Relaxed structures: NaCa2AsO

In NaCa2AsO, every As atom was replaced by P, Sb or Bi. Each began in the structure of NaCa2AsO, and the atoms and the lattice relaxed within its symmetry.

NaCa2AsO (P4/mmm), relaxed in r2SCAN (VASP):
{"group": "P4/mmm", "cell": {"a": 4.678, "c": 4.441}, "sites": [["As", "1c", 0.5, 0.5, 0], ["Ca", "2e", 0, 0.5, 0.5], ["Na", "1a", 0, 0, 0], ["O", "1b", 0, 0, 0.5]]}

NaCa2AsO (P4/mmm), relaxed in PBEsol (VASP):
{"group": "P4/mmm", "cell": {"a": 4.644, "c": 4.437}, "sites": [["As", "1c", 0.5, 0.5, 0], ["Ca", "2e", 0, 0.5, 0.5], ["Na", "1a", 0, 0, 0], ["O", "1b", 0, 0, 0.5]]}

NaCa2AsO (P4/mmm), relaxed in SOGGA (VASP):
{"group": "P4/mmm", "cell": {"a": 4.637, "c": 4.431}, "sites": [["As", "1c", 0.5, 0.5, 0], ["Ca", "2e", 0, 0.5, 0.5], ["Na", "1a", 0, 0, 0], ["O", "1b", 0, 0, 0.5]]}

NaCa2AsO (P4/mmm), relaxed in WC (SIESTA):
{"group": "P4/mmm", "cell": {"a": 4.653, "c": 4.446}, "sites": [["As", "1c", 0.5, 0.5, 0], ["Ca", "2e", 0, 0.5, 0.5], ["Na", "1a", 0, 0, 0], ["O", "1b", 0, 0, 0.5]]}

NaCa2PO (P4/mmm), unstable to distortion according to a learned potential, relaxed in r2SCAN (VASP):
{"group": "P4/mmm", "cell": {"a": 4.64, "c": 4.377}, "sites": [["Ca", "2e", 0, 0.5, 0.5], ["Na", "1a", 0, 0, 0], ["O", "1b", 0, 0, 0.5], ["P", "1c", 0.5, 0.5, 0]]}

NaCa2PO (P4/mmm), unstable to distortion according to a learned potential, relaxed in PBEsol (VASP):
{"group": "P4/mmm", "cell": {"a": 4.605, "c": 4.366}, "sites": [["Ca", "2e", 0, 0.5, 0.5], ["Na", "1a", 0, 0, 0], ["O", "1b", 0, 0, 0.5], ["P", "1c", 0.5, 0.5, 0]]}

NaCa2PO (P4/mmm), unstable to distortion according to a learned potential, relaxed in SOGGA (VASP):
{"group": "P4/mmm", "cell": {"a": 4.597, "c": 4.36}, "sites": [["Ca", "2e", 0, 0.5, 0.5], ["Na", "1a", 0, 0, 0], ["O", "1b", 0, 0, 0.5], ["P", "1c", 0.5, 0.5, 0]]}

NaCa2PO (P4/mmm), unstable to distortion according to a learned potential, relaxed in WC (SIESTA):
{"group": "P4/mmm", "cell": {"a": 4.615, "c": 4.375}, "sites": [["Ca", "2e", 0, 0.5, 0.5], ["Na", "1a", 0, 0, 0], ["O", "1b", 0, 0, 0.5], ["P", "1c", 0.5, 0.5, 0]]}

NaCa2SbO (P4/mmm), relaxed in r2SCAN (VASP):
{"group": "P4/mmm", "cell": {"a": 4.783, "c": 4.648}, "sites": [["Ca", "2e", 0, 0.5, 0.5], ["Na", "1a", 0, 0, 0], ["O", "1b", 0, 0, 0.5], ["Sb", "1c", 0.5, 0.5, 0]]}

NaCa2SbO (P4/mmm), relaxed in PBEsol (VASP):
{"group": "P4/mmm", "cell": {"a": 4.74, "c": 4.635}, "sites": [["Ca", "2e", 0, 0.5, 0.5], ["Na", "1a", 0, 0, 0], ["O", "1b", 0, 0, 0.5], ["Sb", "1c", 0.5, 0.5, 0]]}

NaCa2SbO (P4/mmm), relaxed in SOGGA (VASP):
{"group": "P4/mmm", "cell": {"a": 4.731, "c": 4.628}, "sites": [["Ca", "2e", 0, 0.5, 0.5], ["Na", "1a", 0, 0, 0], ["O", "1b", 0, 0, 0.5], ["Sb", "1c", 0.5, 0.5, 0]]}

NaCa2SbO (P4/mmm), relaxed in WC (SIESTA):
{"group": "P4/mmm", "cell": {"a": 4.747, "c": 4.645}, "sites": [["Ca", "2e", 0, 0.5, 0.5], ["Na", "1a", 0, 0, 0], ["O", "1b", 0, 0, 0.5], ["Sb", "1c", 0.5, 0.5, 0]]}

NaCa2BiO (P4/mmm), relaxed in PBEsol (VASP):
{"group": "P4/mmm", "cell": {"a": 4.772, "c": 4.704}, "sites": [["Bi", "1c", 0.5, 0.5, 0], ["Ca", "2e", 0, 0.5, 0.5], ["Na", "1a", 0, 0, 0], ["O", "1b", 0, 0, 0.5]]}

NaCa2BiO (P4/mmm), relaxed in SOGGA (VASP):
{"group": "P4/mmm", "cell": {"a": 4.764, "c": 4.7}, "sites": [["Bi", "1c", 0.5, 0.5, 0], ["Ca", "2e", 0, 0.5, 0.5], ["Na", "1a", 0, 0, 0], ["O", "1b", 0, 0, 0.5]]}

NaCa2BiO (P4/mmm), relaxed in WC (SIESTA):
{"group": "P4/mmm", "cell": {"a": 4.782, "c": 4.718}, "sites": [["Bi", "1c", 0.5, 0.5, 0], ["Ca", "2e", 0, 0.5, 0.5], ["Na", "1a", 0, 0, 0], ["O", "1b", 0, 0, 0.5]]}

NaCa2SbO (P4/mmm), held on the lattice of NaCa2AsO, relaxed in r2SCAN (VASP):
{"group": "P4/mmm", "cell": {"a": 4.678, "c": 4.443}, "sites": [["Ca", "2e", 0, 0.5, 0.5], ["Na", "1a", 0, 0, 0], ["O", "1b", 0, 0, 0.5], ["Sb", "1c", 0.5, 0.5, 0]]}

NaCa2SbO (P4/mmm), held on the lattice of NaCa2AsO, relaxed in PBEsol (VASP):
{"group": "P4/mmm", "cell": {"a": 4.644, "c": 4.437}, "sites": [["Ca", "2e", 0, 0.5, 0.5], ["Na", "1a", 0, 0, 0], ["O", "1b", 0, 0, 0.5], ["Sb", "1c", 0.5, 0.5, 0]]}

NaCa2SbO (P4/mmm), held on the lattice of NaCa2AsO, relaxed in SOGGA (VASP):
{"group": "P4/mmm", "cell": {"a": 4.637, "c": 4.431}, "sites": [["Ca", "2e", 0, 0.5, 0.5], ["Na", "1a", 0, 0, 0], ["O", "1b", 0, 0, 0.5], ["Sb", "1c", 0.5, 0.5, 0]]}

NaCa2SbO (P4/mmm), held on the lattice of NaCa2AsO, relaxed in WC (SIESTA):
{"group": "P4/mmm", "cell": {"a": 4.653, "c": 4.446}, "sites": [["Ca", "2e", 0, 0.5, 0.5], ["Na", "1a", 0, 0, 0], ["O", "1b", 0, 0, 0.5], ["Sb", "1c", 0.5, 0.5, 0]]}
